Relaxed structures: Mn16SiGe

In Mn16SiGe, every Si atom was replaced by Ga, Sn or Pb. Each began in the structure of Mn16SiGe, and the atoms and the lattice relaxed within its symmetry.

Mn16SiGe (C2/m), relaxed in AM05 (VASP):
{"group": "C2/m", "cell": {"a": 8.159, "b": 7.381, "c": 6.958, "beta": 115.24}, "sites": [["Ge", "2a", 0, 0, 0], ["Mn", "4g", 0, 0.3444, 0], ["Mn", "4h", 0, 0.3401, 0.5], ["Mn", "4i", 0.1563, 0.5, 0.8266], ["Mn", "4i", 0.1593, 0.5, 0.3312], ["Mn", "8j", 0.173, 0.1738, 0.3391], ["Mn", "8j", 0.175, 0.1743, 0.835], ["Si", "2c", 0, 0, 0.5]]}

Mn16SiGe (C2/m), relaxed in HSEsol (our DFT code):
{"group": "C2/m", "cell": {"a": 8.084, "b": 7.309, "c": 6.915, "beta": 115.3}, "sites": [["Ge", "2a", 0, 0, 0], ["Mn", "4g", 0, 0.3451, 0], ["Mn", "4h", 0, 0.3413, 0.5], ["Mn", "4i", 0.1556, 0.5, 0.8261], ["Mn", "4i", 0.1581, 0.5, 0.3307], ["Mn", "8j", 0.1769, 0.1774, 0.3405], ["Mn", "8j", 0.1784, 0.1779, 0.8374], ["Si", "2c", 0, 0, 0.5]]}

Mn16GaGe (C2/m), relaxed in PBEsol (our DFT code):
{"group": "C2/m", "cell": {"a": 8.208, "b": 7.422, "c": 7.013, "beta": 115.28}, "sites": [["Ga", "2c", 0, 0, 0.5], ["Ge", "2a", 0, 0, 0], ["Mn", "4g", 0, 0.3429, 0], ["Mn", "4h", 0, 0.3441, 0.5], ["Mn", "4i", 0.1562, 0.5, 0.3267], ["Mn", "4i", 0.1569, 0.5, 0.8297], ["Mn", "8j", 0.1757, 0.1754, 0.8377], ["Mn", "8j", 0.1772, 0.1774, 0.3389]]}

Mn16GaGe (C2/m), relaxed in HSE06 (our DFT code):
{"group": "C2/m", "cell": {"a": 8.191, "b": 7.407, "c": 6.992, "beta": 115.23}, "sites": [["Ga", "2c", 0, 0, 0.5], ["Ge", "2a", 0, 0, 0], ["Mn", "4g", 0, 0.3426, 0], ["Mn", "4h", 0, 0.3456, 0.5], ["Mn", "4i", 0.1554, 0.5, 0.3252], ["Mn", "4i", 0.1563, 0.5, 0.8307], ["Mn", "8j", 0.1792, 0.1791, 0.8401], ["Mn", "8j", 0.1811, 0.1811, 0.3401]]}

Mn16GaGe (C2/m), relaxed in HSEsol (our DFT code):
{"group": "C2/m", "cell": {"a": 8.122, "b": 7.347, "c": 6.936, "beta": 115.24}, "sites": [["Ga", "2c", 0, 0, 0.5], ["Ge", "2a", 0, 0, 0], ["Mn", "4g", 0, 0.3425, 0], ["Mn", "4h", 0, 0.3464, 0.5], ["Mn", "4i", 0.1549, 0.5, 0.3243], ["Mn", "4i", 0.1563, 0.5, 0.8312], ["Mn", "8j", 0.1792, 0.1791, 0.8398], ["Mn", "8j", 0.1816, 0.1816, 0.3408]]}

Mn16SnGe (C2/m), relaxed in PBEsol (our DFT code):
{"group": "C2/m", "cell": {"a": 8.302, "b": 7.528, "c": 7.047, "beta": 115.0}, "sites": [["Ge", "2a", 0, 0, 0], ["Mn", "4g", 0, 0.34, 0], ["Mn", "4h", 0, 0.3519, 0.5], ["Mn", "4i", 0.1489, 0.5, 0.3178], ["Mn", "4i", 0.1578, 0.5, 0.8344], ["Mn", "8j", 0.1775, 0.1787, 0.8452], ["Mn", "8j", 0.1851, 0.1843, 0.3374], ["Sn", "2c", 0, 0, 0.5]]}

Mn16SnGe (C2/m), relaxed in HSE06 (our DFT code):
{"group": "C2/m", "cell": {"a": 8.277, "b": 7.502, "c": 7.031, "beta": 115.1}, "sites": [["Ge", "2a", 0, 0, 0], ["Mn", "4g", 0, 0.3371, 0], ["Mn", "4h", 0, 0.3543, 0.5], ["Mn", "4i", 0.1478, 0.5, 0.3152], ["Mn", "4i", 0.1579, 0.5, 0.8392], ["Mn", "8j", 0.1793, 0.1802, 0.8458], ["Mn", "8j", 0.1887, 0.1872, 0.3388], ["Sn", "2c", 0, 0, 0.5]]}

Mn16SnGe (C2/m), relaxed in HSEsol (our DFT code):
{"group": "C2/m", "cell": {"a": 8.21, "b": 7.445, "c": 6.967, "beta": 115.04}, "sites": [["Ge", "2a", 0, 0, 0], ["Mn", "4g", 0, 0.3371, 0], ["Mn", "4h", 0, 0.3545, 0.5], ["Mn", "4i", 0.1478, 0.5, 0.3147], ["Mn", "4i", 0.1577, 0.5, 0.8394], ["Mn", "8j", 0.1791, 0.18, 0.8457], ["Mn", "8j", 0.1887, 0.1872, 0.3389], ["Sn", "2c", 0, 0, 0.5]]}

Mn16PbGe (C2/m), relaxed in PBEsol (our DFT code):
{"group": "C2/m", "cell": {"a": 8.337, "b": 7.574, "c": 7.055, "beta": 114.85}, "sites": [["Ge", "2a", 0, 0, 0], ["Mn", "4g", 0, 0.3399, 0], ["Mn", "4h", 0, 0.3538, 0.5], ["Mn", "4i", 0.1469, 0.5, 0.3152], ["Mn", "4i", 0.1577, 0.5, 0.8355], ["Mn", "8j", 0.1787, 0.18, 0.8473], ["Mn", "8j", 0.1868, 0.1863, 0.3366], ["Pb", "2c", 0, 0, 0.5]]}

Mn16PbGe (C2/m), relaxed in AM05 (VASP):
{"group": "C2/m", "cell": {"a": 8.317, "b": 7.557, "c": 7.031, "beta": 114.88}, "sites": [["Ge", "2a", 0, 0, 0], ["Mn", "4g", 0, 0.3398, 0], ["Mn", "4h", 0, 0.3542, 0.5], ["Mn", "4i", 0.1471, 0.5, 0.3148], ["Mn", "4i", 0.1576, 0.5, 0.8361], ["Mn", "8j", 0.1786, 0.1803, 0.8469], ["Mn", "8j", 0.1869, 0.1862, 0.3369], ["Pb", "2c", 0, 0, 0.5]]}

Mn16PbGe (C2/m), relaxed in HSE06 (our DFT code):
{"group": "C2/m", "cell": {"a": 8.316, "b": 7.555, "c": 7.023, "beta": 114.87}, "sites": [["Ge", "2a", 0, 0, 0], ["Mn", "4g", 0, 0.3359, 0], ["Mn", "4h", 0, 0.3564, 0.5], ["Mn", "4i", 0.1462, 0.5, 0.3121], ["Mn", "4i", 0.158, 0.5, 0.8411], ["Mn", "8j", 0.1804, 0.1817, 0.8475], ["Mn", "8j", 0.1903, 0.1887, 0.3385], ["Pb", "2c", 0, 0, 0.5]]}

Mn16PbGe (C2/m), relaxed in HSEsol (our DFT code):
{"group": "C2/m", "cell": {"a": 8.247, "b": 7.495, "c": 6.957, "beta": 114.83}, "sites": [["Ge", "2a", 0, 0, 0], ["Mn", "4g", 0, 0.336, 0], ["Mn", "4h", 0, 0.3564, 0.5], ["Mn", "4i", 0.1464, 0.5, 0.3115], ["Mn", "4i", 0.1578, 0.5, 0.8414], ["Mn", "8j", 0.1802, 0.1815, 0.8474], ["Mn", "8j", 0.1902, 0.1886, 0.3384], ["Pb", "2c", 0, 0, 0.5]]}
